Relaxed structures: V

In pure V, a fraction x of the V atoms was replaced by Nb. Every composition used one cell of 4 atoms, and the atoms and the lattice relaxed.

V (Im-3m), relaxed in BLYP (SIESTA):
{"group": "Im-3m", "cell": {"a": 3.037}, "sites": [["V", "2a", 0, 0, 0]]}

NbV3 (Fm-3m), relaxed in PBEsol (VASP):
{"group": "Fm-3m", "cell": {"a": 6.092}, "sites": [["Nb", "4a", 0, 0, 0], ["V", "4b", 0, 0, 0.5], ["V", "8c", 0.25, 0.25, 0.25]]}

NbV3 (Fm-3m), relaxed in BLYP (SIESTA):
{"group": "Fm-3m", "cell": {"a": 6.253}, "sites": [["Nb", "4a", 0, 0, 0], ["V", "4b", 0, 0, 0.5], ["V", "8c", 0.25, 0.25, 0.25]]}

NbV (Pm-3m), relaxed in BLYP (SIESTA):
{"group": "Pm-3m", "cell": {"a": 3.208}, "sites": [["Nb", "1b", 0.5, 0.5, 0.5], ["V", "1a", 0, 0, 0]]}

Nb3V (Fm-3m), relaxed in PBEsol (VASP):
{"group": "Fm-3m", "cell": {"a": 6.403}, "sites": [["Nb", "4a", 0, 0, 0], ["Nb", "8c", 0.25, 0.25, 0.25], ["V", "4b", 0, 0, 0.5]]}

Nb3V (Fm-3m), relaxed in BLYP (SIESTA):
{"group": "Fm-3m", "cell": {"a": 6.571}, "sites": [["Nb", "4a", 0, 0, 0], ["Nb", "8c", 0.25, 0.25, 0.25], ["V", "4b", 0, 0, 0.5]]}
